Relaxed structures: C6H12O6Re2S2

Hydrostatic pressure was applied to C6H12O6Re2S2. The atoms and the lattice relaxed at each pressure.

C6H12O6Re2S2 (P-1), relaxed in r2SCAN+rVV10 (our DFT code) (doubtful):
{"group": "P-1", "cell": {"a": 5.956, "b": 7.326, "c": 7.737, "alpha": 75.18, "beta": 86.85, "gamma": 69.41}, "sites": [["C", "2i", 0.1738, 0.1447, 0.6751], ["C", "2i", 0.3552, 0.3371, 0.1742], ["C", "2i", 0.4789, 0.549, 0.8992], ["H", "2i", 0.1992, 0.0164, 0.619], ["H", "2i", 0.2216, 0.2616, 0.5803], ["H", "2i", 0.2747, 0.0957, 0.8019], ["H", "2i", 0.2897, 0.6457, 0.8714], ["H", "2i", 0.317, 0.2638, 0.0792], ["H", "2i", 0.4292, 0.225, 0.2989], ["O", "2i", 0.1562, 0.9995, 0.142], ["O", "2i", 0.2809, 0.742, 0.4949], ["O", "2i", 0.4811, 0.6062, 0.1906], ["Re", "2i", 0.203, 0.7654, 0.2796], ["S", "2i", 0.073, 0.518, 0.2193]]}

C6H12O6Re2S2 (P-1), relaxed in rVV10 (VASP):
{"group": "P-1", "cell": {"a": 5.962, "b": 7.315, "c": 7.767, "alpha": 74.77, "beta": 86.81, "gamma": 69.85}, "sites": [["C", "2i", 0.1813, 0.1422, 0.6748], ["C", "2i", 0.3554, 0.336, 0.1785], ["C", "2i", 0.4785, 0.5488, 0.8986], ["H", "2i", 0.2085, 0.013, 0.6191], ["H", "2i", 0.2269, 0.2619, 0.5791], ["H", "2i", 0.2809, 0.0949, 0.8022], ["H", "2i", 0.2892, 0.6449, 0.8702], ["H", "2i", 0.3167, 0.2594, 0.0861], ["H", "2i", 0.4303, 0.2252, 0.3047], ["O", "2i", 0.1493, 0.011, 0.1383], ["O", "2i", 0.2764, 0.7479, 0.4993], ["O", "2i", 0.4837, 0.6102, 0.1898], ["Re", "2i", 0.1997, 0.7704, 0.2796], ["S", "2i", 0.071, 0.5164, 0.2224]]}

C6H12O6Re2S2 (P-1), relaxed in LDA (our DFT code):
{"group": "P-1", "cell": {"a": 5.837, "b": 7.195, "c": 7.53, "alpha": 74.89, "beta": 87.09, "gamma": 70.09}, "sites": [["C", "2i", 0.173, 0.1414, 0.6767], ["C", "2i", 0.353, 0.3367, 0.1792], ["C", "2i", 0.4783, 0.5486, 0.8968], ["H", "2i", 0.2011, 0.0064, 0.6226], ["H", "2i", 0.2214, 0.2607, 0.5744], ["H", "2i", 0.2767, 0.0957, 0.808], ["H", "2i", 0.2837, 0.6476, 0.8687], ["H", "2i", 0.311, 0.2599, 0.0824], ["H", "2i", 0.4291, 0.222, 0.3096], ["O", "2i", 0.1588, 0.0079, 0.1327], ["O", "2i", 0.2813, 0.7533, 0.5001], ["O", "2i", 0.4843, 0.6078, 0.1924], ["Re", "2i", 0.205, 0.7717, 0.2791], ["S", "2i", 0.0707, 0.52, 0.2231]]}

C6H12O6Re2S2 (P-1), relaxed in vdW-DF-cx (SIESTA):
{"group": "P-1", "cell": {"a": 5.98, "b": 7.375, "c": 7.811, "alpha": 75.19, "beta": 86.44, "gamma": 69.63}, "sites": [["C", "2i", 0.1683, 0.1499, 0.6732], ["C", "2i", 0.3544, 0.3349, 0.1742], ["C", "2i", 0.4771, 0.5513, 0.8996], ["H", "2i", 0.194, 0.0211, 0.6122], ["H", "2i", 0.2216, 0.2691, 0.5784], ["H", "2i", 0.2735, 0.0952, 0.8015], ["H", "2i", 0.2831, 0.65, 0.8751], ["H", "2i", 0.3149, 0.2602, 0.0771], ["H", "2i", 0.4294, 0.2201, 0.3009], ["O", "2i", 0.1587, 0.9958, 0.1423], ["O", "2i", 0.2807, 0.7393, 0.4957], ["O", "2i", 0.4855, 0.602, 0.1931], ["Re", "2i", 0.2056, 0.7613, 0.2803], ["S", "2i", 0.0733, 0.5167, 0.2202]]}

C6H12O6Re2S2 (P-1), at 2 GPa, relaxed in r2SCAN+rVV10 (our DFT code) (doubtful):
{"group": "P-1", "cell": {"a": 5.797, "b": 7.068, "c": 7.477, "alpha": 75.12, "beta": 87.0, "gamma": 69.04}, "sites": [["C", "2i", 0.2072, 0.1449, 0.6713], ["C", "2i", 0.3544, 0.3297, 0.177], ["C", "2i", 0.479, 0.5497, 0.8959], ["H", "2i", 0.2365, 0.0192, 0.6031], ["H", "2i", 0.255, 0.2722, 0.5829], ["H", "2i", 0.2836, 0.6477, 0.8643], ["H", "2i", 0.3083, 0.0849, 0.8046], ["H", "2i", 0.3213, 0.2524, 0.0777], ["H", "2i", 0.4287, 0.2141, 0.3069], ["O", "2i", 0.1207, 0.0213, 0.1503], ["O", "2i", 0.2575, 0.7435, 0.5104], ["O", "2i", 0.4706, 0.6145, 0.1943], ["Re", "2i", 0.1794, 0.7728, 0.286], ["S", "2i", 0.06, 0.5132, 0.2199]]}

C6H12O6Re2S2 (P-1), at 2 GPa, relaxed in rVV10 (VASP):
{"group": "P-1", "cell": {"a": 5.823, "b": 7.022, "c": 7.589, "alpha": 75.19, "beta": 87.63, "gamma": 69.07}, "sites": [["C", "2i", 0.2157, 0.1494, 0.6637], ["C", "2i", 0.3561, 0.3284, 0.1776], ["C", "2i", 0.4797, 0.5482, 0.8965], ["H", "2i", 0.2467, 0.0242, 0.594], ["H", "2i", 0.2538, 0.2833, 0.5769], ["H", "2i", 0.284, 0.6454, 0.8613], ["H", "2i", 0.3227, 0.0887, 0.7941], ["H", "2i", 0.3242, 0.2466, 0.0815], ["H", "2i", 0.4334, 0.214, 0.3075], ["O", "2i", 0.0959, 0.0377, 0.1539], ["O", "2i", 0.2568, 0.7439, 0.5126], ["O", "2i", 0.467, 0.6236, 0.1896], ["Re", "2i", 0.1715, 0.7778, 0.2863], ["S", "2i", 0.0581, 0.5105, 0.2193]]}

C6H12O6Re2S2 (P-1), at 2 GPa, relaxed in LDA (our DFT code):
{"group": "P-1", "cell": {"a": 5.675, "b": 6.972, "c": 7.345, "alpha": 74.65, "beta": 87.25, "gamma": 69.45}, "sites": [["C", "2i", 0.2059, 0.1416, 0.6731], ["C", "2i", 0.3521, 0.3296, 0.1805], ["C", "2i", 0.4779, 0.55, 0.8943], ["H", "2i", 0.2352, 0.0082, 0.6096], ["H", "2i", 0.2535, 0.2703, 0.5754], ["H", "2i", 0.276, 0.651, 0.8626], ["H", "2i", 0.3125, 0.0857, 0.8094], ["H", "2i", 0.3137, 0.2509, 0.0795], ["H", "2i", 0.4292, 0.2097, 0.3147], ["O", "2i", 0.1236, 0.028, 0.1416], ["O", "2i", 0.2607, 0.751, 0.513], ["O", "2i", 0.4754, 0.6141, 0.1949], ["Re", "2i", 0.1829, 0.7772, 0.2843], ["S", "2i", 0.0569, 0.5155, 0.223]]}

C6H12O6Re2S2 (P-1), at 2 GPa, relaxed in vdW-DF-cx (SIESTA):
{"group": "P-1", "cell": {"a": 5.81, "b": 7.075, "c": 7.518, "alpha": 75.21, "beta": 87.07, "gamma": 69.16}, "sites": [["C", "2i", 0.2032, 0.1512, 0.6684], ["C", "2i", 0.3548, 0.3261, 0.1766], ["C", "2i", 0.4767, 0.5522, 0.8958], ["H", "2i", 0.234, 0.0225, 0.5973], ["H", "2i", 0.2528, 0.2821, 0.5778], ["H", "2i", 0.2754, 0.6527, 0.866], ["H", "2i", 0.3112, 0.0881, 0.8033], ["H", "2i", 0.321, 0.247, 0.0741], ["H", "2i", 0.4308, 0.207, 0.3095], ["O", "2i", 0.118, 0.0208, 0.1516], ["O", "2i", 0.2564, 0.7409, 0.5133], ["O", "2i", 0.4743, 0.6116, 0.1973], ["Re", "2i", 0.1805, 0.7696, 0.2872], ["S", "2i", 0.0599, 0.5115, 0.2189]]}

C6H12O6Re2S2 (P-1), at 4 GPa, relaxed in r2SCAN+rVV10 (our DFT code):
{"group": "P-1", "cell": {"a": 5.71, "b": 6.915, "c": 7.338, "alpha": 74.87, "beta": 87.3, "gamma": 68.99}, "sites": [["C", "2i", 0.2209, 0.1463, 0.6688], ["C", "2i", 0.3541, 0.3256, 0.1792], ["C", "2i", 0.4787, 0.55, 0.8941], ["H", "2i", 0.2508, 0.0226, 0.5944], ["H", "2i", 0.2667, 0.2801, 0.5832], ["H", "2i", 0.2802, 0.649, 0.8599], ["H", "2i", 0.3233, 0.2462, 0.0778], ["H", "2i", 0.3248, 0.0797, 0.8049], ["H", "2i", 0.4286, 0.2078, 0.3125], ["O", "2i", 0.1009, 0.0353, 0.1516], ["O", "2i", 0.2504, 0.7458, 0.5163], ["O", "2i", 0.4664, 0.6201, 0.1948], ["Re", "2i", 0.1693, 0.778, 0.2873], ["S", "2i", 0.0544, 0.5109, 0.2201]]}

C6H12O6Re2S2 (P-1), at 4 GPa, relaxed in rVV10 (VASP):
{"group": "P-1", "cell": {"a": 5.742, "b": 6.888, "c": 7.448, "alpha": 74.64, "beta": 87.93, "gamma": 69.19}, "sites": [["C", "2i", 0.2273, 0.1501, 0.6634], ["C", "2i", 0.3543, 0.3254, 0.1805], ["C", "2i", 0.4802, 0.5481, 0.8944], ["H", "2i", 0.2576, 0.0279, 0.5874], ["H", "2i", 0.2649, 0.2899, 0.5793], ["H", "2i", 0.2823, 0.6465, 0.8557], ["H", "2i", 0.324, 0.2419, 0.0826], ["H", "2i", 0.3366, 0.0819, 0.7969], ["H", "2i", 0.4314, 0.2087, 0.3142], ["O", "2i", 0.0785, 0.0511, 0.1522], ["O", "2i", 0.2514, 0.7464, 0.5168], ["O", "2i", 0.4626, 0.6294, 0.1891], ["Re", "2i", 0.1625, 0.783, 0.2859], ["S", "2i", 0.0524, 0.5088, 0.2199]]}

C6H12O6Re2S2 (P-1), at 4 GPa, relaxed in LDA (our DFT code):
{"group": "P-1", "cell": {"a": 5.595, "b": 6.813, "c": 7.237, "alpha": 74.62, "beta": 87.78, "gamma": 69.22}, "sites": [["C", "2i", 0.2216, 0.1449, 0.6684], ["C", "2i", 0.3517, 0.3256, 0.1807], ["C", "2i", 0.4783, 0.5498, 0.8928], ["H", "2i", 0.2505, 0.0142, 0.5971], ["H", "2i", 0.2656, 0.2816, 0.5751], ["H", "2i", 0.2729, 0.6524, 0.8573], ["H", "2i", 0.3155, 0.2454, 0.077], ["H", "2i", 0.3333, 0.0802, 0.8067], ["H", "2i", 0.4299, 0.2026, 0.3173], ["O", "2i", 0.0959, 0.0443, 0.1468], ["O", "2i", 0.2538, 0.7504, 0.5186], ["O", "2i", 0.4683, 0.6212, 0.1942], ["Re", "2i", 0.1699, 0.7822, 0.286], ["S", "2i", 0.0507, 0.5124, 0.2226]]}

C6H12O6Re2S2 (P-1), at 4 GPa, relaxed in vdW-DF-cx (SIESTA):
{"group": "P-1", "cell": {"a": 5.717, "b": 6.91, "c": 7.363, "alpha": 74.91, "beta": 87.4, "gamma": 69.1}, "sites": [["C", "2i", 0.2177, 0.1514, 0.6669], ["C", "2i", 0.3541, 0.3216, 0.1786], ["C", "2i", 0.4763, 0.553, 0.8937], ["H", "2i", 0.2488, 0.0233, 0.5907], ["H", "2i", 0.2652, 0.2886, 0.5777], ["H", "2i", 0.2715, 0.6551, 0.8613], ["H", "2i", 0.3224, 0.2411, 0.0731], ["H", "2i", 0.3284, 0.0828, 0.805], ["H", "2i", 0.4302, 0.1994, 0.3151], ["O", "2i", 0.0985, 0.0357, 0.1517], ["O", "2i", 0.2488, 0.7441, 0.5195], ["O", "2i", 0.4703, 0.6167, 0.1983], ["Re", "2i", 0.17, 0.7752, 0.2883], ["S", "2i", 0.0536, 0.5092, 0.2192]]}

C6H12O6Re2S2 (P-1), at 8 GPa, relaxed in r2SCAN+rVV10 (our DFT code):
{"group": "P-1", "cell": {"a": 5.638, "b": 6.8, "c": 6.895, "alpha": 108.66, "beta": 90.26, "gamma": 109.38}, "sites": [["C", "2i", 0.256, 0.8707, 0.7054], ["C", "2i", 0.3414, 0.6679, 0.2014], ["C", "2i", 0.4942, 0.4657, 0.884], ["H", "2i", 0.2725, 0.9761, 0.6126], ["H", "2i", 0.298, 0.3747, 0.8159], ["H", "2i", 0.2983, 0.7245, 0.6227], ["H", "2i", 0.2993, 0.7434, 0.0953], ["H", "2i", 0.3751, 0.9618, 0.8525], ["H", "2i", 0.4308, 0.7958, 0.3479], ["O", "2i", 0.0164, 0.8917, 0.1034], ["O", "2i", 0.2277, 0.2076, 0.4816], ["O", "2i", 0.4275, 0.3372, 0.1656], ["Re", "2i", 0.1247, 0.1798, 0.2399], ["S", "2i", 0.0467, 0.498, 0.251]]}

C6H12O6Re2S2 (P-1), at 8 GPa, relaxed in rVV10 (VASP):
{"group": "P-1", "cell": {"a": 5.616, "b": 6.908, "c": 6.955, "alpha": 71.24, "beta": 89.89, "gamma": 70.66}, "sites": [["C", "2i", 0.2639, 0.1253, 0.7031], ["C", "2i", 0.3379, 0.3357, 0.2031], ["C", "2i", 0.4931, 0.5352, 0.8841], ["H", "2i", 0.2807, 0.0226, 0.6094], ["H", "2i", 0.2927, 0.2602, 0.0994], ["H", "2i", 0.2955, 0.6282, 0.818], ["H", "2i", 0.3059, 0.2708, 0.6219], ["H", "2i", 0.3835, 0.0348, 0.8493], ["H", "2i", 0.4278, 0.2097, 0.3489], ["O", "2i", 0.014, 0.1119, 0.102], ["O", "2i", 0.2257, 0.7966, 0.4854], ["O", "2i", 0.4356, 0.6602, 0.1683], ["Re", "2i", 0.1244, 0.8217, 0.2407], ["S", "2i", 0.0418, 0.5056, 0.2544]]}

C6H12O6Re2S2 (P-1), at 8 GPa, relaxed in LDA (our DFT code):
{"group": "P-1", "cell": {"a": 5.497, "b": 6.745, "c": 6.777, "alpha": 108.61, "beta": 109.13, "gamma": 90.43}, "sites": [["C", "2i", 0.2609, 0.7052, 0.8741], ["C", "2i", 0.3335, 0.2011, 0.6652], ["C", "2i", 0.4946, 0.8818, 0.464], ["H", "2i", 0.2737, 0.6093, 0.9809], ["H", "2i", 0.2806, 0.0891, 0.7361], ["H", "2i", 0.291, 0.812, 0.3661], ["H", "2i", 0.3067, 0.6192, 0.7269], ["H", "2i", 0.388, 0.8554, 0.9678], ["H", "2i", 0.4262, 0.3499, 0.8001], ["O", "2i", 0.0063, 0.096, 0.8839], ["O", "2i", 0.229, 0.48, 0.1931], ["O", "2i", 0.4338, 0.1718, 0.3439], ["Re", "2i", 0.1233, 0.2354, 0.1761], ["S", "2i", 0.041, 0.2595, 0.4946]]}
